Crystal record: AlAsSSe3 (P1)

This crystal was modelled from AlPSSe3 (P1) by replacing P by As.

Method
Structure relaxed by HSE06 in our DFT code. Relaxed separately: r2SCAN (our DFT code) and the hybrid HISS+SOC (our DFT code).

Computing times, on virtual CPUs of a shared AMD EPYC server
Method | k-points | One run
HSE06 (our DFT code) | 5×5×6 | 3.1 min on 2 CPUs
HSE06 (VASP) | 3×3×3 | not given
r2SCAN (our DFT code) | 5×5×6 | 2.4 min on 1 CPU
SCAN (VASP) | 5×5×6 | not given
TASK (VASP) | 5×5×6 | not given
HISS+SOC (our DFT code) | 3×3×3 | 1.9 min on 6 CPUs
One run is the wall time to compute the 6-atom cell from scratch, at fixed geometry with those k-points, plus any analysis of its bands, orbitals and charges, which differs between methods. Semilocal runs correct the energies, forces and stresses of HSE06 (VASP) and HISS+SOC (our DFT code) for a coarse k-mesh, and a single run's time leaves them out.

The formation energy's elemental references include the S8 molecule. HISS is a doubly range-separated hybrid on PBE, with exact exchange only at middle range.

Properties
Band gap (eV): HSE06 gives 1.97, r2SCAN gives 1.21, HISS+SOC gives 2.37
Formation energy (eV/atom): HSE06 gives −0.424, r2SCAN gives −0.438
Volume per atom (Å³): HSE06 gives 27.60, r2SCAN gives 27.13, HISS+SOC gives 26.94
Harmonic-mean electron mass (m_e): r2SCAN gives 0.617, HISS+SOC gives 0.582

In HSE06 the gap is indirect. PBEsol in our DFT code disagrees on the band gap, giving 0.58 eV. RPA@r2SCAN in the program VASP has no result, as it didn't converge within the allowed steps. The cohesive energies that follow leave out zero-point motion and spin-orbit coupling. Auxiliary-field quantum Monte Carlo (AFQMC, in our DFT code with VASP) gives a cohesive energy of 3.34 ± 0.05 eV/atom at the HSE06 geometry, while PBEsol gives 3.56, r2SCAN gives 3.27, Hartree-Fock gives 1.62 and the RPA on Hartree-Fock's orbitals gives 2.92.

Stability
At 0 K, the machine-learned potential MACE-MPA-0+D3(BJ) finds no imaginary vibration in a supercell of 48 atoms.

Structure
Triclinic, P1 (No. 1), with a = 5.912 Å, b = 6.019 Å, c = 6.226 Å, α = 118.7°, β = 117.1°, γ = 90.3°
Al (0.000, 0.999, 0.998)
As (0.242, 0.752, 0.505)
S (0.135, 0.666, 0.757)
Se (0.882, 0.856, 0.243), (0.610, 0.115, 0.770), (0.352, 0.388, 0.244)

Al has 1 S at 2.27 and 3 Se at 2.40 to 2.41 Å; As has 1 S at 2.19 and 3 Se at 2.33 Å.